Relaxed structures: HfTiGe2O8

In HfTiGe2O8, one O atom in 32 (site 7 of 8) was replaced by N, F or S. All runs used one cell of 48 atoms, in which the atoms and the lattice relaxed.

HfTiGe2O8 (Pm), relaxed in HSE06:
{"group": "Pm", "cell": {"a": 4.542, "b": 2.986, "c": 9.141, "beta": 90.1}, "sites": [["Ge", "1a", 0.4973, 0, 0.2453], ["Ge", "1b", 0.9982, 0.5, 0.0135], ["Hf", "1a", 0.499, 0, 0.7549], ["O", "1a", 0.1834, 0, 0.9202], ["O", "1a", 0.2041, 0, 0.3902], ["O", "1a", 0.8056, 0, 0.1066], ["O", "1a", 0.8126, 0, 0.5821], ["O", "1b", 0.2903, 0.5, 0.6482], ["O", "1b", 0.3081, 0.5, 0.1516], ["O", "1b", 0.686, 0.5, 0.339], ["O", "1b", 0.718, 0.5, 0.8625], ["Ti", "1b", 0.9975, 0.5, 0.4859]]}

HfTiGe2O8 (Pm), relaxed in PBEsol:
{"group": "Pm", "cell": {"a": 4.556, "b": 2.992, "c": 9.16, "beta": 90.05}, "sites": [["Ge", "1a", 0.497, 0, 0.2456], ["Ge", "1b", 0.9983, 0.5, 0.0127], ["Hf", "1a", 0.4984, 0, 0.7543], ["O", "1a", 0.1853, 0, 0.919], ["O", "1a", 0.2036, 0, 0.3911], ["O", "1a", 0.8075, 0, 0.1069], ["O", "1a", 0.8105, 0, 0.5826], ["O", "1b", 0.2891, 0.5, 0.6489], ["O", "1b", 0.3099, 0.5, 0.1508], ["O", "1b", 0.6869, 0.5, 0.3399], ["O", "1b", 0.7173, 0.5, 0.8613], ["Ti", "1b", 0.9962, 0.5, 0.4869]]}

HfTiGe2O8 (Pm), relaxed in r2SCAN:
{"group": "Pm", "cell": {"a": 4.548, "b": 2.991, "c": 9.155, "beta": 90.08}, "sites": [["Ge", "1a", 0.4973, 0, 0.245], ["Ge", "1b", 0.9983, 0.5, 0.0132], ["Hf", "1a", 0.4987, 0, 0.7552], ["O", "1a", 0.1843, 0, 0.9199], ["O", "1a", 0.2052, 0, 0.3899], ["O", "1a", 0.8061, 0, 0.1068], ["O", "1a", 0.8106, 0, 0.5826], ["O", "1b", 0.2897, 0.5, 0.649], ["O", "1b", 0.3085, 0.5, 0.1509], ["O", "1b", 0.6862, 0.5, 0.3388], ["O", "1b", 0.7184, 0.5, 0.8626], ["Ti", "1b", 0.9969, 0.5, 0.4862]]}

HfTiGe2O8 (Pm), relaxed in r2SCAN+rVV10:
{"group": "Pm", "cell": {"a": 4.535, "b": 2.988, "c": 9.134, "beta": 90.07}, "sites": [["Ge", "1a", 0.4975, 0, 0.2449], ["Ge", "1b", 0.9985, 0.5, 0.0133], ["Hf", "1a", 0.4989, 0, 0.7551], ["O", "1a", 0.1849, 0, 0.92], ["O", "1a", 0.2056, 0, 0.39], ["O", "1a", 0.8059, 0, 0.1068], ["O", "1a", 0.8095, 0, 0.5824], ["O", "1b", 0.2885, 0.5, 0.6491], ["O", "1b", 0.3083, 0.5, 0.1509], ["O", "1b", 0.6866, 0.5, 0.3387], ["O", "1b", 0.7189, 0.5, 0.8626], ["Ti", "1b", 0.997, 0.5, 0.4862]]}

N substituting for O (site 7 of 8) in HfTiGe2O8 (Pm), 1 in 32, spin-polarized, relaxed in HSE06:
48
Lattice="-4.5526 5.9736 0.0093 -4.5526 -5.9736 0.0093 4.5341 0 9.1618" pbc="T T T"
Ge -4.563 -4.484 0.137
Ge -4.571 -1.497 0.142
Ge -4.571 1.497 0.142
Ge -4.563 4.484 0.137
O -5.447 -2.984 0.983
O -5.476 0 1.017
O -0.89 0 0.98
O -5.447 2.984 0.983
O -3.167 -4.477 1.411
O -3.147 -1.495 1.406
O -3.147 1.495 1.406
O -3.167 4.477 1.411
Ge -2.291 -2.988 2.255
Ge -6.858 0 2.275
Ge -2.284 0 2.267
Ge -2.291 2.988 2.255
O -5.991 -1.504 3.128
O -1.428 -1.497 3.114
O -5.991 1.504 3.128
O -1.428 1.497 3.114
O -3.629 -2.988 3.587
O -3.615 0 3.581
O 0.923 0 3.59
O -3.629 2.988 3.587
Ti -4.554 -1.514 4.439
Ti -4.554 1.514 4.439
Ti -0.029 -1.493 4.473
Ti -0.029 1.493 4.473
O -0.859 -2.988 5.346
O -5.383 0 5.31
O -0.868 0 5.343
O -0.859 2.988 5.346
O -3.242 -1.502 5.944
O 1.317 -1.491 5.937
O -3.242 1.502 5.944
O 1.317 1.491 5.937
Hf 2.352 0 6.825
Hf -2.316 0 6.919
Hf -2.315 -2.989 6.953
Hf -2.315 2.989 6.953
O -1.305 -4.486 7.914
O -1.308 -1.484 7.901
O -1.308 1.484 7.901
O -1.305 4.486 7.914
O 0.81 -3.012 8.445
O -3.741 0 8.448
N 0.82 0 8.425
O 0.81 3.012 8.445

N substituting for O (site 7 of 8) in HfTiGe2O8 (Pm), 1 in 32, spin-polarized, relaxed in PBEsol:
48
Lattice="-4.5666 5.9831 0.0051 -4.5666 -5.9831 0.0051 4.5566 0 9.1841" pbc="T T T"
Ge -4.574 -4.49 0.126
Ge -4.58 -1.494 0.126
Ge -4.58 1.494 0.126
Ge -4.574 4.49 0.126
O -5.452 -2.986 0.982
O -5.482 0 1.018
O -0.879 0 0.987
O -5.452 2.986 0.982
O -3.166 -4.484 1.404
O -3.145 -1.496 1.398
O -3.145 1.496 1.398
O -3.166 4.484 1.404
Ge -2.295 -2.994 2.259
Ge -6.877 0 2.275
Ge -2.289 0 2.271
Ge -2.295 2.994 2.259
O -6.003 -1.506 3.138
O -1.425 -1.5 3.127
O -6.003 1.506 3.138
O -1.425 1.5 3.127
O -3.639 -2.992 3.598
O -3.626 0 3.593
O 0.925 0 3.605
O -3.639 2.992 3.598
Ti -4.573 -1.513 4.455
Ti -0.03 -1.496 4.488
Ti -4.573 1.513 4.455
Ti -0.03 1.496 4.488
O -5.407 0 5.322
O -0.868 -2.993 5.362
O -0.877 0 5.356
O -0.868 2.993 5.362
O -3.253 -1.505 5.959
O 1.319 -1.494 5.959
O -3.253 1.505 5.959
O 1.319 1.494 5.959
Hf 2.348 0 6.848
Hf -2.32 0 6.923
Hf -2.314 -2.993 6.954
Hf -2.314 2.993 6.954
O -1.307 -4.494 7.921
O -1.309 -1.486 7.905
O -1.309 1.486 7.905
O -1.307 4.494 7.921
O 0.829 -3.016 8.448
O -3.737 0 8.449
N 0.834 0 8.43
O 0.829 3.016 8.448

N substituting for O (site 7 of 8) in HfTiGe2O8 (Pm), 1 in 32, spin-polarized, relaxed in r2SCAN:
48
Lattice="-4.5583 5.9827 0.0078 -4.5583 -5.9827 0.0078 4.5428 0 9.1777" pbc="T T T"
Ge -4.567 -4.49 0.133
Ge -4.574 -1.497 0.137
Ge -4.574 1.497 0.137
Ge -4.567 4.49 0.133
O -5.451 -2.988 0.984
O -5.48 0 1.019
O -0.888 0 0.983
O -5.451 2.988 0.984
O -3.169 -4.484 1.406
O -3.149 -1.496 1.401
O -3.149 1.496 1.401
O -3.169 4.484 1.406
Ge -2.293 -2.993 2.254
Ge -6.866 0 2.272
Ge -2.285 0 2.266
Ge -2.293 2.993 2.254
O -5.996 -1.506 3.129
O -1.427 -1.499 3.116
O -5.996 1.506 3.129
O -1.427 1.499 3.116
O -3.627 -2.992 3.589
O -3.614 0 3.584
O 0.93 0 3.593
O -3.627 2.992 3.589
Ti -4.562 -1.515 4.448
Ti -4.562 1.515 4.448
Ti -0.03 -1.496 4.481
Ti -0.03 1.496 4.481
O -5.399 0 5.32
O -0.869 -2.992 5.359
O -0.877 0 5.355
O -0.869 2.992 5.359
O -3.248 -1.504 5.96
O 1.318 -1.493 5.955
O -3.248 1.504 5.96
O 1.318 1.493 5.955
Hf 2.351 0 6.844
Hf -2.318 0 6.931
Hf -2.315 -2.993 6.962
Hf -2.315 2.993 6.962
O -1.302 -4.493 7.927
O -1.305 -1.487 7.914
O -1.305 1.487 7.914
O -1.302 4.493 7.927
N 0.826 0 8.436
O 0.819 -3.016 8.455
O -3.738 0 8.458
O 0.819 3.016 8.455

N substituting for O (site 7 of 8) in HfTiGe2O8 (Pm), 1 in 32, spin-polarized, relaxed in r2SCAN+rVV10:
48
Lattice="-4.5451 5.9761 0.0075 -4.5451 -5.9761 0.0075 4.5301 0 9.1551" pbc="T T T"
Ge -4.553 -4.485 0.133
Ge -4.56 -1.496 0.136
Ge -4.56 1.496 0.136
Ge -4.553 4.485 0.133
O -5.435 -2.984 0.982
O -5.464 0 1.016
O -0.885 0 0.982
O -5.435 2.984 0.982
O -3.16 -4.479 1.402
O -3.14 -1.495 1.396
O -3.14 1.495 1.396
O -3.16 4.479 1.402
Ge -2.285 -2.99 2.248
Ge -2.285 2.99 2.248
Ge -6.845 0 2.266
Ge -2.278 0 2.26
O -5.978 -1.504 3.121
O -1.422 -1.498 3.108
O -5.978 1.504 3.121
O -1.422 1.498 3.108
O -3.615 -2.99 3.579
O -3.601 0 3.574
O 0.928 0 3.584
O -3.615 2.99 3.579
Ti -4.548 -1.513 4.437
Ti -4.548 1.513 4.437
Ti -0.03 -1.494 4.471
Ti -0.03 1.494 4.471
O -0.871 -2.99 5.346
O -5.387 0 5.305
O -0.88 0 5.341
O -0.871 2.99 5.346
O -3.243 -1.503 5.946
O 1.309 -1.491 5.941
O -3.243 1.503 5.946
O 1.309 1.491 5.941
Hf 2.344 0 6.828
Hf -2.306 -2.99 6.943
Hf -2.311 0 6.913
Hf -2.306 2.99 6.943
O -1.296 -4.488 7.909
O -1.299 -1.485 7.895
O -1.299 1.485 7.895
O -1.296 4.488 7.909
O 0.819 -3.012 8.434
O -3.725 0 8.437
N 0.827 0 8.413
O 0.819 3.012 8.434

F substituting for O (site 7 of 8) in HfTiGe2O8 (Pm), 1 in 32, spin-polarized, relaxed in HSE06:
48
Lattice="-4.5485 5.9946 0.0259 -4.5485 -5.9946 0.0259 4.4966 0 9.136" pbc="T T T"
Ge -4.562 -4.529 0.15
Ge -4.562 4.529 0.15
Ge -4.629 -1.607 0.217
Ge -4.629 1.607 0.217
O -5.464 -3.043 1.028
O -5.391 0 0.959
O -0.898 0 0.992
O -5.464 3.043 1.028
O -3.144 -4.501 1.398
O -3.178 -1.492 1.364
O -3.178 1.492 1.364
O -3.144 4.501 1.398
Ge -2.313 -2.993 2.283
Ge -6.824 0 2.286
Ge -2.328 0 2.277
Ge -2.313 2.993 2.283
O -5.974 -1.502 3.105
O -1.464 -1.492 3.098
O -5.974 1.502 3.105
O -1.464 1.492 3.098
O -3.631 -2.977 3.587
O -3.64 0 3.583
O 0.952 0 3.554
O -3.631 2.977 3.587
Ti -0.033 -1.421 4.446
Ti -0.033 1.421 4.446
Ti -4.552 -1.566 4.464
Ti -4.552 1.566 4.464
O -5.398 0 5.319
O -0.905 -3.055 5.361
O -0.937 0 5.403
O -0.905 3.055 5.361
O -3.259 -1.498 5.986
O 1.276 -1.481 5.966
O -3.259 1.498 5.986
O 1.276 1.481 5.966
Hf 2.396 0 6.743
Hf -2.325 -3.008 6.927
Hf -2.302 0 6.93
Hf -2.325 3.008 6.927
O -1.357 -4.512 7.932
O -1.3 -1.5 7.937
O -1.3 1.5 7.937
O -1.357 4.512 7.932
O 0.764 -3.02 8.443
F 0.841 0 8.355
O 0.764 3.02 8.443
O -3.773 0 8.452

F substituting for O (site 7 of 8) in HfTiGe2O8 (Pm), 1 in 32, spin-polarized, relaxed in PBEsol:
48
Lattice="-4.5617 6.0047 0.0239 -4.5617 -6.0047 0.0239 4.5138 0 9.1573" pbc="T T T"
Ge -4.567 -4.535 0.13
Ge -4.567 4.535 0.13
Ge -4.642 -1.599 0.212
Ge -4.642 1.599 0.212
O -5.467 -3.048 1.028
O -5.399 0 0.971
O -0.881 0 0.992
O -5.467 3.048 1.028
O -3.146 -4.514 1.394
O -3.174 -1.496 1.369
O -3.174 1.496 1.369
O -3.146 4.514 1.394
Ge -2.317 -3.006 2.282
Ge -6.871 0 2.314
Ge -2.312 0 2.272
Ge -2.317 3.006 2.282
O -5.987 -1.5 3.128
O -1.462 -1.503 3.122
O -5.987 1.5 3.128
O -1.462 1.503 3.122
O -3.651 -3.015 3.603
O -3.642 0 3.596
O 0.909 0 3.601
O -3.651 3.015 3.603
Ti -4.55 -1.535 4.463
Ti -0.05 -1.493 4.476
Ti -4.55 1.535 4.463
Ti -0.05 1.493 4.476
O -5.434 0 5.343
O -0.917 -3.013 5.381
O -0.922 0 5.379
O -0.917 3.013 5.381
O -3.273 -1.501 5.995
O 1.273 -1.493 5.982
O -3.273 1.501 5.995
O 1.273 1.493 5.982
Hf 2.384 0 6.753
Hf -2.326 -3.01 6.941
Hf -2.299 0 6.921
Hf -2.326 3.01 6.941
O -1.362 -4.522 7.934
O -1.304 -1.495 7.937
O -1.304 1.495 7.937
O -1.362 4.522 7.934
O 0.781 -3.021 8.447
O -3.765 0 8.441
F 0.851 0 8.37
O 0.781 3.021 8.447

F substituting for O (site 7 of 8) in HfTiGe2O8 (Pm), 1 in 32, spin-polarized, relaxed in r2SCAN:
48
Lattice="-4.5522 6.0027 0.0247 -4.5522 -6.0027 0.0247 4.5027 0 9.1495" pbc="T T T"
Ge -4.562 -4.536 0.143
Ge -4.562 4.536 0.143
Ge -4.631 -1.603 0.215
Ge -4.631 1.603 0.215
O -5.465 -3.045 1.027
O -5.394 0 0.965
O -0.894 0 0.994
O -5.465 3.045 1.027
O -3.147 -4.509 1.395
O -3.176 -1.492 1.362
O -3.176 1.492 1.362
O -3.147 4.509 1.395
Ge -2.311 -3 2.277
Ge -6.84 0 2.295
Ge -2.322 0 2.276
Ge -2.311 3 2.277
O -5.978 -1.503 3.109
O -1.46 -1.498 3.103
O -5.978 1.503 3.109
O -1.46 1.498 3.103
O -3.628 -2.99 3.586
O -3.634 0 3.588
O 0.941 0 3.57
O -3.628 2.99 3.586
Ti -4.552 -1.564 4.466
Ti -0.037 -1.455 4.458
Ti -0.037 1.455 4.458
Ti -4.552 1.564 4.466
O -5.414 0 5.328
O -0.918 -3.043 5.376
O -0.938 0 5.393
O -0.918 3.043 5.376
O -3.266 -1.502 6
O 1.272 -1.488 5.982
O -3.266 1.502 6
O 1.272 1.488 5.982
Hf 2.392 0 6.751
Hf -2.325 -3.011 6.944
Hf -2.298 0 6.927
Hf -2.325 3.011 6.944
O -1.355 -4.521 7.943
O -1.296 -1.497 7.945
O -1.296 1.497 7.945
O -1.355 4.521 7.943
F 0.847 0 8.368
O 0.772 -3.023 8.453
O -3.767 0 8.455
O 0.772 3.023 8.453

F substituting for O (site 7 of 8) in HfTiGe2O8 (Pm), 1 in 32, spin-polarized, relaxed in r2SCAN+rVV10:
48
Lattice="-4.538 5.995 0.0242 -4.538 -5.995 0.0242 4.4895 0 9.1273" pbc="T T T"
Ge -4.546 -4.53 0.142
Ge -4.546 4.53 0.142
Ge -4.615 -1.6 0.214
Ge -4.615 1.6 0.214
O -5.447 -3.041 1.024
O -5.377 0 0.963
O -0.889 0 0.994
O -5.447 3.041 1.024
O -3.135 -4.503 1.39
O -3.164 -1.49 1.357
O -3.164 1.49 1.357
O -3.135 4.503 1.39
Ge -2.302 -2.996 2.271
Ge -6.815 0 2.288
Ge -2.311 0 2.269
Ge -2.302 2.996 2.271
O -5.955 -1.501 3.099
O -1.453 -1.497 3.094
O -5.955 1.501 3.099
O -1.453 1.497 3.094
O -3.614 -2.989 3.577
O -3.619 0 3.579
O 0.941 0 3.562
O -3.614 2.989 3.577
Ti -0.035 -1.456 4.446
Ti -0.035 1.456 4.446
Ti -4.536 -1.559 4.454
Ti -4.536 1.559 4.454
O -5.404 0 5.311
O -0.922 -3.036 5.361
O -0.941 0 5.375
O -0.922 3.036 5.361
O -3.264 -1.501 5.987
O 1.26 -1.486 5.972
O -3.264 1.501 5.987
O 1.26 1.486 5.972
Hf 2.38 0 6.737
Hf -2.315 -3.006 6.926
Hf -2.291 0 6.908
Hf -2.315 3.006 6.926
O -1.351 -4.515 7.925
O -1.288 -1.493 7.925
O -1.288 1.493 7.925
O -1.351 4.515 7.925
O 0.773 -3.019 8.432
O -3.752 0 8.433
F 0.847 0 8.351
O 0.773 3.019 8.432

S substituting for O (site 7 of 8) in HfTiGe2O8 (Pm), 1 in 32, relaxed in HSE06 (doubtful: the cells may differ in a second way, such as a distortion that only some of them made, so their differences needn't come from the stated change):
48
Lattice="-4.691 5.8437 0.3077 -4.691 -5.8437 0.3077 4.0738 0 9.1073" pbc="T T T"
Ge -4.987 -4.405 0.538
Ge -4.987 4.405 0.538
Ge -5.034 -1.524 0.564
Ge -5.034 1.524 0.564
O -1.124 0 1.165
O -5.786 -2.946 1.493
O -5.771 0 1.455
O -5.786 2.946 1.493
O -3.406 -4.407 1.62
O -3.427 -1.462 1.648
O -3.427 1.462 1.648
O -3.406 4.407 1.62
Ge -2.529 -2.913 2.479
Ge -2.53 0 2.519
Ge -2.529 2.913 2.479
Ge -7.212 0 2.795
O -1.651 -1.478 3.327
O -1.651 1.478 3.327
O 0.83 0 3.522
O -6.339 -1.475 3.625
O -6.339 1.475 3.625
O -3.897 -2.92 3.81
O -3.897 2.92 3.81
O -3.882 0 3.856
Ti 0.007 -1.469 4.507
Ti 0.007 1.469 4.507
Ti -4.729 -1.485 4.812
Ti -4.729 1.485 4.812
O -0.878 0 5.4
O -0.588 -2.914 5.641
O -0.588 2.914 5.641
O 1.41 -1.393 5.798
O -5.537 0 5.792
O 1.41 1.393 5.798
O -3.309 -1.415 6.117
O -3.309 1.415 6.117
Hf 2.601 0 6.759
Hf -2.143 0 6.965
Hf -3.536 -2.928 7.472
Hf -3.536 2.928 7.472
S 0.074 0 8.246
O -2.235 -4.239 8.337
O -2.235 4.239 8.337
O -2.323 -1.516 8.381
O -2.323 1.516 8.381
O -0.104 -2.963 8.733
O -0.104 2.963 8.733
O -5.043 0 8.852

S substituting for O (site 7 of 8) in HfTiGe2O8 (Pm), 1 in 32, relaxed in PBEsol (doubtful: the cells may differ in a second way, such as a distortion that only some of them made, so their differences needn't come from the stated change):
48
Lattice="-4.701 5.8582 0.3007 -4.701 -5.8582 0.3007 4.0963 0 9.1102" pbc="T T T"
Ge -4.995 -4.414 0.524
Ge -5.039 -1.523 0.545
Ge -5.039 1.523 0.545
Ge -4.995 4.414 0.524
O -1.11 0 1.174
O -5.775 -2.952 1.497
O -5.767 0 1.46
O -5.775 2.952 1.497
O -3.395 -4.417 1.595
O -3.414 -1.464 1.624
O -3.414 1.464 1.624
O -3.395 4.417 1.595
Ge -2.533 -2.921 2.475
Ge -2.533 0 2.52
Ge -2.533 2.921 2.475
Ge -7.224 0 2.787
O -1.651 -1.483 3.345
O -1.651 1.483 3.345
O 0.821 0 3.521
O -6.352 -1.48 3.634
O -6.352 1.48 3.634
O -3.913 -2.926 3.803
O -3.902 0 3.848
O -3.913 2.926 3.803
Ti 0.002 -1.474 4.514
Ti 0.002 1.474 4.514
Ti -4.745 -1.489 4.814
Ti -4.745 1.489 4.814
O -0.877 0 5.413
O -0.582 -2.921 5.666
O -0.582 2.921 5.666
O 1.427 -1.391 5.794
O -5.546 0 5.798
O 1.427 1.391 5.794
O -3.298 -1.415 6.099
O -3.298 1.415 6.099
Hf 2.609 0 6.769
Hf -2.145 0 6.965
Hf -3.53 -2.933 7.445
Hf -3.53 2.933 7.445
S 0.089 0 8.219
O -2.242 -4.245 8.332
O -2.242 4.245 8.332
O -2.329 -1.52 8.372
O -2.329 1.52 8.372
O -0.086 -2.97 8.708
O -0.086 2.97 8.708
O -5.043 0 8.813

S substituting for O (site 7 of 8) in HfTiGe2O8 (Pm), 1 in 32, relaxed in r2SCAN (doubtful: the cells may differ in a second way, such as a distortion that only some of them made, so their differences needn't come from the stated change):
48
Lattice="-4.6892 5.8591 0.2993 -4.6892 -5.8591 0.2993 4.0892 0 9.1168" pbc="T T T"
Ge -4.977 -4.416 0.525
Ge -4.977 4.416 0.525
Ge -5.027 -1.528 0.553
Ge -5.027 1.528 0.553
O -1.115 0 1.165
O -5.773 -2.954 1.49
O -5.76 0 1.453
O -5.773 2.954 1.49
O -3.396 -4.419 1.603
O -3.418 -1.465 1.632
O -3.418 1.465 1.632
O -3.396 4.419 1.603
Ge -2.525 -2.92 2.472
Ge -2.525 0 2.512
Ge -2.525 2.92 2.472
Ge -7.205 0 2.779
O -1.648 -1.482 3.329
O -1.648 1.482 3.329
O 0.83 0 3.516
O -6.335 -1.479 3.619
O -6.335 1.479 3.619
O -3.893 -2.927 3.798
O -3.878 0 3.842
O -3.893 2.927 3.798
Ti 0.004 -1.473 4.511
Ti 0.004 1.473 4.511
Ti -4.73 -1.49 4.808
Ti -4.73 1.49 4.808
O -0.879 0 5.409
O -0.589 -2.921 5.66
O -0.589 2.921 5.66
O 1.428 -1.396 5.798
O -5.53 0 5.793
O 1.428 1.396 5.798
O -3.29 -1.419 6.109
O -3.29 1.419 6.109
Hf 2.608 0 6.773
Hf -2.141 0 6.974
Hf -3.514 -2.935 7.46
Hf -3.514 2.935 7.46
S 0.089 0 8.237
O -2.219 -4.248 8.34
O -2.219 4.248 8.34
O -2.315 -1.521 8.39
O -2.315 1.521 8.39
O -0.083 -2.969 8.728
O -0.083 2.969 8.728
O -5.014 0 8.833

S substituting for O (site 7 of 8) in HfTiGe2O8 (Pm), 1 in 32, relaxed in r2SCAN+rVV10 (doubtful: the cells may differ in a second way, such as a distortion that only some of them made, so their differences needn't come from the stated change):
48
Lattice="-4.6681 5.8544 0.2927 -4.6681 -5.8544 0.2927 4.082 0 9.0912" pbc="T T T"
Ge -4.948 -4.412 0.516
Ge -5.002 -1.527 0.546
Ge -5.002 1.527 0.546
Ge -4.948 4.412 0.516
O -1.104 0 1.16
O -5.728 0 1.447
O -5.741 -2.953 1.484
O -5.741 2.953 1.484
O -3.374 -4.415 1.588
O -3.398 -1.463 1.617
O -3.398 1.463 1.617
O -3.374 4.415 1.588
Ge -2.511 -2.918 2.46
Ge -2.511 0 2.5
Ge -2.511 2.918 2.46
Ge -7.17 0 2.762
O -1.64 -1.48 3.321
O -1.64 1.48 3.321
O 0.822 0 3.499
O -6.307 -1.478 3.605
O -6.307 1.478 3.605
O -3.878 -2.925 3.776
O -3.864 0 3.82
O -3.878 2.925 3.776
Ti 0.003 -1.472 4.498
Ti 0.003 1.472 4.498
Ti -4.708 -1.489 4.787
Ti -4.708 1.489 4.787
O -0.871 0 5.394
O -0.587 -2.917 5.654
O -0.587 2.917 5.654
O 1.436 -1.395 5.77
O -5.497 0 5.771
O 1.436 1.395 5.77
O -3.261 -1.42 6.075
O -3.261 1.42 6.075
Hf 2.603 0 6.76
Hf -2.13 0 6.958
Hf -3.487 -2.934 7.422
Hf -3.487 2.934 7.422
S 0.104 0 8.199
O -2.199 -4.243 8.315
O -2.199 4.243 8.315
O -2.301 -1.52 8.368
O -2.301 1.52 8.368
O -0.07 -2.964 8.697
O -0.07 2.964 8.697
O -4.97 0 8.787
